Relaxed structures: GaAl4P4Sb

In GaAl4P4Sb, every Sb atom was replaced by As or Bi. Each began in the structure of GaAl4P4Sb, and the atoms and the lattice relaxed within its symmetry.

GaAl4P4Sb (R3m), relaxed in PBEsol (VASP):
{"group": "R3m", "cell": {"a": 3.951, "c": 48.719}, "sites": [["Al", "3a", 0, 0, 0.0058], ["Al", "3a", 0, 0, 0.4029], ["Al", "3a", 0, 0, 0.5944], ["Al", "3a", 0, 0, 0.8001], ["Ga", "3a", 0, 0, 0.1974], ["P", "3a", 0, 0, 0.0543], ["P", "3a", 0, 0, 0.246], ["P", "3a", 0, 0, 0.4515], ["P", "3a", 0, 0, 0.8487], ["Sb", "3a", 0, 0, 0.6488]]}

GaAl4P4As (R3m), relaxed in r2SCAN (VASP):
{"group": "R3m", "cell": {"a": 3.895, "c": 47.716}, "sites": [["Al", "3a", 0, 0, 0.0015], ["Al", "3a", 0, 0, 0.4008], ["Al", "3a", 0, 0, 0.5984], ["Al", "3a", 0, 0, 0.8001], ["As", "3a", 0, 0, 0.6498], ["Ga", "3a", 0, 0, 0.1993], ["P", "3a", 0, 0, 0.0512], ["P", "3a", 0, 0, 0.2489], ["P", "3a", 0, 0, 0.4505], ["P", "3a", 0, 0, 0.8496]]}

GaAl4P4As (R3m), relaxed in PBEsol (VASP):
{"group": "R3m", "cell": {"a": 3.893, "c": 47.703}, "sites": [["Al", "3a", 0, 0, 0.0016], ["Al", "3a", 0, 0, 0.4009], ["Al", "3a", 0, 0, 0.5982], ["Al", "3a", 0, 0, 0.8001], ["As", "3a", 0, 0, 0.6497], ["Ga", "3a", 0, 0, 0.1992], ["P", "3a", 0, 0, 0.0513], ["P", "3a", 0, 0, 0.2488], ["P", "3a", 0, 0, 0.4506], ["P", "3a", 0, 0, 0.8497]]}

GaAl4P4Bi (R3m), relaxed in PBEsol (VASP):
{"group": "R3m", "cell": {"a": 3.954, "c": 49.222}, "sites": [["Al", "3a", 0, 0, 0.1997], ["Al", "3a", 0, 0, 0.4075], ["Al", "3a", 0, 0, 0.596], ["Al", "3a", 0, 0, 0.9921], ["Bi", "3a", 0, 0, 0.3519], ["Ga", "3a", 0, 0, 0.8036], ["P", "3a", 0, 0, 0.1516], ["P", "3a", 0, 0, 0.548], ["P", "3a", 0, 0, 0.7552], ["P", "3a", 0, 0, 0.9444]]}

GaAl4P4As (R3m), held on the lattice of GaAl4P4Sb, relaxed in r2SCAN (VASP):
{"group": "R3m", "cell": {"a": 3.96, "c": 48.736}, "sites": [["Al", "3a", 0, 0, 0.1999], ["Al", "3a", 0, 0, 0.4016], ["Al", "3a", 0, 0, 0.5992], ["Al", "3a", 0, 0, 0.9985], ["As", "3a", 0, 0, 0.3502], ["Ga", "3a", 0, 0, 0.8006], ["P", "3a", 0, 0, 0.1505], ["P", "3a", 0, 0, 0.5496], ["P", "3a", 0, 0, 0.7511], ["P", "3a", 0, 0, 0.9489]]}

GaAl4P4As (R3m), held on the lattice of GaAl4P4Sb, relaxed in PBEsol (VASP):
{"group": "R3m", "cell": {"a": 3.951, "c": 48.719}, "sites": [["Al", "3a", 0, 0, 0.0016], ["Al", "3a", 0, 0, 0.4009], ["Al", "3a", 0, 0, 0.5983], ["Al", "3a", 0, 0, 0.8002], ["As", "3a", 0, 0, 0.6497], ["Ga", "3a", 0, 0, 0.1993], ["P", "3a", 0, 0, 0.0512], ["P", "3a", 0, 0, 0.2487], ["P", "3a", 0, 0, 0.4505], ["P", "3a", 0, 0, 0.8496]]}
